Relaxed structures: HfMoSi

Films of HfMoSi with (010) faces were cut to different thicknesses. Each has the bulk's composition, and bare surfaces. Indices refer to the conventional cell of the ordered crystal (Pnma). The in-plane lattice was held at the bulk's, and all atoms relaxed.

HfMoSi (Pnma), relaxed in PBEsol (VASP):
{"group": "Pnma", "cell": {"a": 6.902, "b": 3.457, "c": 8.131}, "sites": [["Hf", "4c", 0.0438, 0.25, 0.3327], ["Mo", "4c", 0.1333, 0.25, 0.9369], ["Si", "4c", 0.2436, 0.75, 0.1371]]}

The (010) surface of HfMoSi (Pnma), 3.5 Å film, relaxed in PBEsol (VASP):
12
Lattice="8.1314 0 0 0 6.9022 0 0 0 14.7277" pbc="T T F"
Si 1.045 1.854 6.324
Si 3.021 5.305 6.324
Mo 3.609 2.872 6.512
Mo 0.456 6.323 6.512
Hf 6.706 2.997 6.807
Hf 5.491 6.448 6.807
Hf 2.64 0.455 7.921
Hf 1.425 3.906 7.921
Mo 7.675 0.579 8.215
Mo 4.522 4.03 8.215
Si 5.111 1.597 8.403
Si 7.087 5.048 8.403

The (010) surface of HfMoSi (Pnma), 5.2 Å film, relaxed in PBEsol (VASP):
18
Lattice="8.1314 0 0 0 6.9022 0 0 0 16.4554" pbc="T T F"
Si 1.205 1.684 6.341
Si 2.86 5.135 6.341
Hf 6.734 3.017 6.624
Hf 5.464 6.468 6.624
Mo 3.506 2.725 6.652
Mo 0.56 6.176 6.652
Hf 2.689 0.246 8.228
Mo 7.618 0.963 8.228
Si 5.091 1.652 8.228
Hf 1.376 3.697 8.228
Mo 4.579 4.414 8.228
Si 7.106 5.103 8.228
Mo 3.506 2.725 9.803
Hf 6.734 3.017 9.832
Mo 0.56 6.176 9.803
Hf 5.464 6.468 9.832
Si 1.205 1.684 10.115
Si 2.86 5.135 10.115

The (010) surface of HfMoSi (Pnma), 6.9 Å film, relaxed in PBEsol (VASP):
24
Lattice="8.1314 0 0 0 6.9022 0 0 0 18.1831" pbc="T T F"
Si 1.144 1.69 6.362
Si 2.922 5.141 6.362
Mo 3.519 2.719 6.64
Hf 6.753 3.045 6.618
Mo 0.546 6.17 6.64
Hf 5.444 6.496 6.618
Hf 2.701 0.298 8.164
Mo 7.61 0.929 8.223
Si 5.147 1.703 8.214
Hf 1.365 3.75 8.164
Mo 4.588 4.38 8.223
Si 7.05 5.155 8.214
Si 1.082 1.748 9.969
Mo 3.544 2.523 9.96
Hf 6.767 3.153 10.019
Si 2.984 5.199 9.969
Mo 0.522 5.974 9.96
Hf 5.431 6.604 10.019
Mo 7.585 0.732 11.543
Mo 4.612 4.183 11.543
Hf 2.687 0.406 11.565
Hf 1.379 3.857 11.565
Si 5.209 1.761 11.821
Si 6.988 5.212 11.821
